Relaxed structures: In5P3As2

Films of In5P3As2 with (11-20) faces were cut to different thicknesses. Each has the bulk's composition, and bare surfaces. Indices refer to the conventional cell of the ordered crystal (R-3m). On the cubic axes of the simpler crystal in which P and As aren't told apart, (11-20) is of the type {110}. The in-plane lattice was held at the bulk's, and all atoms relaxed.

In5P3As2 (R-3m), relaxed in PBEsol:
{"group": "R-3m", "cell": {"a": 3.903, "c": 48.253}, "sites": [["As", "6c", 0, 0, 0.2988], ["In", "3a", 0, 0, 0], ["In", "6c", 0, 0, 0.1986], ["In", "6c", 0, 0, 0.4039], ["P", "3b", 0, 0, 0.5], ["P", "6c", 0, 0, 0.1016]]}

The (11-20) surface of In5P3As2 (R-3m), 3.9 Å film, relaxed in r2SCAN:
20
Lattice="16.3202 -0.016 0 -0.94 6.7425 0 0 0 14.948" pbc="T T F"
As 1.455 1.335 6.251
As 13.925 5.391 6.251
P 8.16 -0.008 6.388
P 11.023 2.706 6.405
P 4.357 4.021 6.405
In 12.905 0.737 6.991
In 6.268 2.003 6.989
In -0.47 3.371 6.984
In 9.113 4.723 6.989
In 2.475 5.989 6.991
In 0 0 7.964
In 9.583 1.352 7.959
In 2.945 2.618 7.957
In 12.435 4.109 7.957
In 5.798 5.375 7.959
P 4.827 0.649 8.543
P 10.553 6.077 8.543
P 7.69 3.363 8.56
As 14.395 2.02 8.697
As 0.985 4.706 8.697

The (11-20) surface of In5P3As2 (R-3m), 3.9 Å film, relaxed in PBEsol:
20
Lattice="16.2413 -0.0108 0 -0.9333 6.6949 0 0 0 14.948" pbc="T T F"
As 1.422 1.29 6.265
As 13.886 5.394 6.265
P 8.121 -0.005 6.396
P 10.989 2.722 6.407
P 4.319 3.962 6.407
In 12.853 0.766 6.945
In -0.467 3.347 6.876
In 2.455 5.918 6.945
In 6.231 1.974 6.97
In 9.077 4.71 6.97
In 9.543 1.363 7.978
In 2.921 2.571 8.003
In 12.387 4.113 8.003
In 5.765 5.321 7.978
In 0 0 8.072
P 4.785 0.615 8.541
P 10.523 6.07 8.541
P 7.654 3.342 8.552
As 14.352 2.047 8.683
As 0.956 4.637 8.683

The (11-20) surface of In5P3As2 (R-3m), 5.8 Å film, relaxed in r2SCAN:
30
Lattice="16.3202 -0.016 0 -0.94 6.7425 0 0 0 16.8959" pbc="T T F"
As 0.979 0.794 5.966
As 14.401 5.932 5.966
P 11.206 2.55 6.36
In -0.47 3.371 6.379
P 4.174 4.176 6.36
In 13.023 0.668 6.65
In 6.243 1.92 6.634
In 9.137 4.806 6.634
In 2.357 6.058 6.65
P 8.16 -0.008 7.361
In 0 0 8.448
P 4.423 0.874 8.448
In 9.874 1.768 8.448
As 14.483 2.18 8.448
In 3.066 3.008 8.448
P 7.69 3.363 8.448
In 12.314 3.718 8.448
As 0.897 4.546 8.448
In 5.507 4.959 8.448
P 10.957 5.852 8.448
P 8.16 -0.008 9.535
In 13.023 0.668 10.246
In 2.357 6.058 10.246
In 6.243 1.92 10.262
In 9.137 4.806 10.262
P 11.206 2.55 10.535
In -0.47 3.371 10.517
P 4.174 4.176 10.535
As 0.979 0.794 10.93
As 14.401 5.932 10.93

The (11-20) surface of In5P3As2 (R-3m), 5.8 Å film, relaxed in PBEsol:
30
Lattice="16.2413 -0.0108 0 -0.9333 6.6949 0 0 0 16.8959" pbc="T T F"
As 0.992 0.803 6.016
As 14.316 5.882 6.016
In -0.467 3.347 6.301
P 11.171 2.737 6.38
P 4.137 3.947 6.38
In 12.966 0.789 6.631
In 2.341 5.895 6.631
In 6.188 1.913 6.71
In 9.12 4.771 6.71
P 8.121 -0.005 7.347
In 0 0 8.448
P 4.471 0.691 8.448
In 9.901 1.758 8.448
As 14.436 2.237 8.448
In 2.992 2.793 8.448
P 7.654 3.342 8.448
In 12.316 3.891 8.448
As 0.872 4.447 8.448
In 5.407 4.926 8.448
P 10.836 5.993 8.448
P 8.121 -0.005 9.549
In 6.188 1.913 10.186
In 9.12 4.771 10.186
In 12.966 0.789 10.265
In 2.341 5.895 10.265
P 11.171 2.737 10.516
P 4.137 3.947 10.516
In -0.467 3.347 10.595
As 0.992 0.803 10.88
As 14.316 5.882 10.88

The (11-20) surface of In5P3As2 (R-3m), 7.8 Å film, relaxed in r2SCAN:
40
Lattice="16.3202 -0.016 0 -0.94 6.7425 0 0 0 18.8439" pbc="T T F"
As 1.493 1.312 6.309
As 13.887 5.414 6.309
P 8.16 -0.008 6.484
P 10.991 2.739 6.467
P 4.389 3.988 6.467
In -0.47 3.371 6.6
In 12.843 0.73 6.693
In 2.537 5.997 6.693
In 6.282 1.99 6.773
In 9.098 4.737 6.773
In 0 0 8.14
In 9.579 1.361 8.199
In 2.971 2.64 8.185
In 12.409 4.087 8.185
In 5.801 5.365 8.199
P 4.824 0.632 8.469
As 14.397 2.04 8.475
P 7.69 3.363 8.493
As 0.983 4.686 8.475
P 10.557 6.094 8.469
P 8.16 -0.008 10.351
As 1.453 1.315 10.369
P 11.027 2.723 10.375
P 4.354 4.003 10.375
As 13.927 5.411 10.369
In 6.271 1.994 10.645
In 9.109 4.733 10.645
In 12.879 0.715 10.659
In -0.47 3.371 10.704
In 2.501 6.011 10.659
In 9.568 1.366 12.071
In 5.812 5.361 12.071
In 0 0 12.244
In 3.007 2.625 12.151
In 12.373 4.101 12.151
P 4.859 0.616 12.377
P 7.69 3.363 12.36
P 10.521 6.11 12.377
As 14.357 2.043 12.535
As 1.023 4.683 12.535

The (11-20) surface of In5P3As2 (R-3m), 7.8 Å film, relaxed in PBEsol:
40
Lattice="16.2413 -0.0108 0 -0.9333 6.6949 0 0 0 18.8439" pbc="T T F"
As 1.503 1.314 6.334
As 13.805 5.37 6.334
P 8.121 -0.005 6.513
P 10.934 2.724 6.491
P 4.374 3.96 6.491
In -0.467 3.347 6.588
In 12.777 0.733 6.697
In 2.531 5.951 6.697
In 6.254 1.974 6.779
In 9.054 4.71 6.779
In 0 0 8.147
In 9.532 1.357 8.236
In 2.972 2.625 8.226
In 12.336 4.059 8.226
In 5.776 5.327 8.236
P 4.8 0.622 8.5
As 14.338 2.037 8.499
P 7.654 3.342 8.519
As 0.97 4.648 8.499
P 10.508 6.062 8.5
P 8.121 -0.005 10.325
As 1.437 1.3 10.345
P 10.974 2.715 10.344
P 4.333 3.969 10.344
As 13.871 5.384 10.345
In 12.803 0.711 10.618
In 6.243 1.979 10.608
In 9.065 4.705 10.608
In 2.505 5.973 10.618
In -0.467 3.347 10.697
In 9.521 1.362 12.065
In 2.997 2.604 12.147
In 12.311 4.08 12.147
In 5.787 5.322 12.065
In 0 0 12.256
P 7.654 3.342 12.331
P 4.84 0.612 12.353
P 10.468 6.072 12.353
As 14.272 2.023 12.51
As 1.036 4.661 12.51
